Relaxed structures from a DFT study of interstitial N in Y3Al5O12 (Ia-3d)

They can include metastable forms and reference structures, such as a clean host or a free molecule. Learned potentials proposed many of the starting structures, and made any amorphous part.

A periodic cell (Al20NO48Y12, charge -2, net moment 1 μB), relaxed in DD-RSH-CAM:
81
Lattice="6.0052 6.0052 -6.0052 6.0052 6.0052 6.0052 6.0052 -6.0052 -6.0052" pbc="T T T"
O 11.676 0.533 -10.185
Al 10.556 -0.099 -8.997
Al 9.053 2.84 -8.907
O 13.25 2.366 -8.645
O 9.426 1.098 -8.429
Al 12.061 2.933 -7.477
N 8.356 3.215 -7.086
O 7.856 -0.42 -6.557
O 11.432 1.746 -6.351
O 12.621 4.16 -6.35
O 6.616 -4.246 -6.296
Al 9.053 -1.551 -5.963
Al 6.101 -0.044 -6.042
Y 15.043 4.422 -5.985
Al 6.034 5.968 -5.988
Al 12.025 5.955 -5.985
Y 9.036 1.446 -5.92
Al 9.023 4.455 -5.942
O 6.671 1.723 -5.577
O 10.247 -0.421 -5.379
O 7.833 5.624 -5.357
O 13.821 6.329 -5.396
O 8.461 -2.683 -4.757
O 14.393 2.658 -4.731
O 9.645 3.329 -4.709
Y 6.042 -3.015 -4.472
Al 6.033 2.932 -4.479
Y 12.022 2.951 -4.467
O 6.354 -0.647 -4.175
O 12.267 0.611 -4.166
O 11.67 5.359 -4.207
O 15.421 4.718 -3.577
O 8.65 1.163 -3.537
O 9.421 7.177 -3.541
O 4.805 2.346 -3.352
O 13.257 8.313 -3.397
O 7.233 3.54 -3.332
Al 7.491 -0.048 -2.969
Al 3.011 2.947 -2.953
Al 9.032 2.96 -2.957
Y 7.539 5.99 -2.96
Al 10.569 5.978 -2.972
Y 13.562 5.959 -3.044
Y 4.407 -0.108 -2.936
Y 10.532 -0.038 -2.936
Al 9.04 8.945 -2.915
O 4.863 -2.517 -2.618
O 10.814 2.373 -2.57
O 13.235 3.565 -2.597
O 8.647 -1.25 -2.384
O 9.419 4.765 -2.395
O 2.625 1.243 -2.223
O 11.811 6.568 -1.882
O 6.364 0.548 -1.759
O 5.655 5.326 -1.769
Al 12.056 2.932 -1.466
Y 6.021 2.967 -1.469
Y 12.079 8.936 -1.466
O 8.43 2.612 -1.178
O 3.646 3.348 -1.173
O 9.527 8.593 -1.121
O 7.751 6.355 -0.706
O 4.244 -0.411 -0.521
O 10.219 0.345 -0.51
O 11.501 4.15 -0.353
Y 9.11 4.565 -0.053
Y 3.021 1.458 0.027
Al 6.034 5.966 0.035
Al 9.015 1.498 0.056
O 10.432 6.384 0.163
Al 8.97 7.343 0.214
O 5.437 1.761 0.389
O 6.617 4.185 0.422
O 11.46 10.159 0.391
O 9.592 2.683 1.251
Al 6.034 2.957 1.538
O 8.707 6.051 1.573
O 4.832 3.535 2.698
Al 7.574 6.009 2.956
O 8.585 4.554 3.261
O 6.338 5.48 4.235

A periodic cell (Al20NO48Y12, charge +2, atomic moments summing to 0.8 μB), relaxed in r2SCAN:
81
Lattice="6.0052 6.0052 -6.0052 6.0052 6.0052 6.0052 6.0052 -6.0052 -6.0052" pbc="T T T"
O 11.624 0.604 -10.235
Al 10.483 -0.02 -9.053
Al 9.04 2.975 -9
Al 9.03 -2.972 -8.845
O 13.234 2.403 -8.606
O 9.374 1.191 -8.407
Al 12.036 2.994 -7.46
O 8.377 3.373 -7.241
O 7.82 -0.363 -6.583
O 6.607 -4.223 -6.384
O 11.374 1.802 -6.309
O 12.662 4.227 -6.318
Al 11.987 -0.021 -6.144
Al 6.034 -0.03 -5.99
Y 8.982 1.502 -6.004
Al 8.932 4.528 -6.045
Y 15.028 4.538 -6
Al 9.03 -1.472 -5.937
O 6.601 1.785 -5.609
O 7.765 5.669 -5.425
O 13.809 6.386 -5.391
O 10.283 -0.341 -5.344
O 8.407 -2.613 -4.756
O 9.41 3.397 -4.783
Y 6.013 -3.008 -4.491
N 13.116 1.893 -4.479
Al 5.983 3.005 -4.494
Y 11.557 3.46 -4.492
O 6.387 -0.621 -4.203
O 11.619 5.607 -4.205
O 8.63 1.207 -3.596
O 15.357 4.733 -3.642
O 9.346 7.249 -3.564
O 4.745 2.412 -3.366
O 13.231 8.413 -3.377
O 7.181 3.609 -3.338
Al 8.987 -2.983 -2.988
Y 4.553 -0.015 -2.998
Al 7.507 -0.004 -2.992
Y 10.474 -0.016 -2.986
Al 8.93 2.975 -2.964
Y 7.494 5.979 -3.048
Y 13.512 6.035 -2.982
Al 10.487 6.083 -2.943
O 10.791 2.35 -2.668
O 13.214 3.65 -2.673
O 4.814 -2.421 -2.595
O 8.652 -1.197 -2.369
O 9.423 4.768 -2.434
O 2.669 1.21 -2.284
O 6.38 0.619 -1.784
O 5.599 5.391 -1.827
O 11.64 6.637 -1.744
Y 5.994 3.018 -1.49
Al 12.022 2.981 -1.526
Y 12.023 8.997 -1.491
O 8.393 2.63 -1.198
O 3.619 3.411 -1.153
O 9.61 8.673 -1.172
O 7.805 6.335 -0.709
O 4.239 -0.41 -0.552
O 10.207 0.357 -0.611
O 11.43 4.196 -0.384
Al 9.114 7.359 -0.176
Al 11.991 0.023 0.007
Al 6.035 0.081 -0.017
Al 9.015 1.503 0.011
Y 9.026 4.456 0.017
Y 3.028 1.516 0.066
O 5.4 1.829 0.356
O 6.6 4.263 0.385
O 11.403 10.231 0.369
O 10.258 6.305 0.586
O 9.632 2.622 1.222
O 8.42 8.203 1.308
Al 6.005 3.025 1.513
O 6.826 6.575 1.693
O 8.712 4.754 2.442
O 4.784 3.612 2.654
Al 7.654 5.898 3.195
O 6.342 5.407 4.193

A periodic cell (Al20NO48Y12, atomic moments summing to 0.8 μB), relaxed in r2SCAN:
81
Lattice="6.0052 6.0052 -6.0052 6.0052 6.0052 6.0052 6.0052 -6.0052 -6.0052" pbc="T T T"
N 11.385 0.131 -10.404
O 11.716 1.23 -9.671
Al 10.417 -0.118 -8.862
O 13.328 2.528 -8.56
O 9.33 1.18 -8.367
Al 12.022 3.016 -7.51
O 8.422 3.378 -7.24
O 7.785 -0.384 -6.61
O 11.413 1.783 -6.396
O 12.605 4.23 -6.356
O 6.575 -4.218 -6.326
Al 9.02 -1.498 -6.019
Y 8.999 1.509 -6.013
Al 9.013 4.507 -6.019
Y 15.022 4.495 -6.008
Al 12.016 6.004 -6.001
O 6.629 1.788 -5.649
O 10.223 -0.362 -5.413
O 7.782 5.634 -5.427
O 13.818 6.369 -5.405
O 8.433 -2.61 -4.786
O 14.399 2.615 -4.805
O 9.613 3.38 -4.799
Y 6.125 -2.786 -4.506
Al 5.999 3.009 -4.527
Y 12.005 2.999 -4.51
O 6.391 -0.527 -4.217
O 12.387 0.611 -4.244
O 11.631 5.403 -4.22
O 8.64 1.233 -3.623
O 9.362 7.213 -3.61
O 15.273 4.728 -3.53
O 4.789 2.407 -3.38
O 7.217 3.614 -3.386
O 13.244 8.395 -3.39
Al 3.033 -3.018 -3.019
Y 4.505 0.016 -2.99
Al 7.524 0.033 -2.983
Y 10.506 0.003 -3.039
Al 9.005 3.003 -3.013
Al 14.976 2.971 -2.995
Y 7.526 5.987 -2.952
Al 10.502 6.004 -3.011
Y 13.483 5.996 -3.013
Al 9.037 9.027 -2.982
O 4.81 -2.354 -2.638
O 10.778 2.39 -2.639
O 13.187 3.555 -2.623
O 8.664 -1.181 -2.401
O 2.624 1.2 -2.4
O 9.378 4.789 -2.399
O 6.378 0.61 -1.777
O 11.631 6.616 -1.799
O 5.638 5.332 -1.738
Y 6.011 2.987 -1.5
Al 11.978 2.98 -1.488
Y 12.016 8.97 -1.531
O 8.402 2.633 -1.223
O 3.601 3.349 -1.207
O 9.645 8.63 -1.218
O 10.213 0.361 -0.694
O 4.217 -0.353 -0.603
O 7.799 6.363 -0.624
O 11.405 4.249 -0.391
Y 2.997 1.499 0.021
Al 9.027 1.494 -0.016
Y 9.017 4.49 0.012
Al 6.011 6.001 0.003
Al 12.008 6.038 -0.018
Al 9.012 7.504 -0.017
O 11.396 10.15 0.266
O 5.406 1.782 0.374
O 6.626 4.215 0.38
O 10.227 6.379 0.598
O 9.629 2.622 1.203
Al 6.021 2.997 1.495
O 8.661 4.787 2.37
O 4.799 3.6 2.618
Al 7.524 5.998 2.949
O 6.393 5.384 4.146
Al 6.029 5.954 5.847
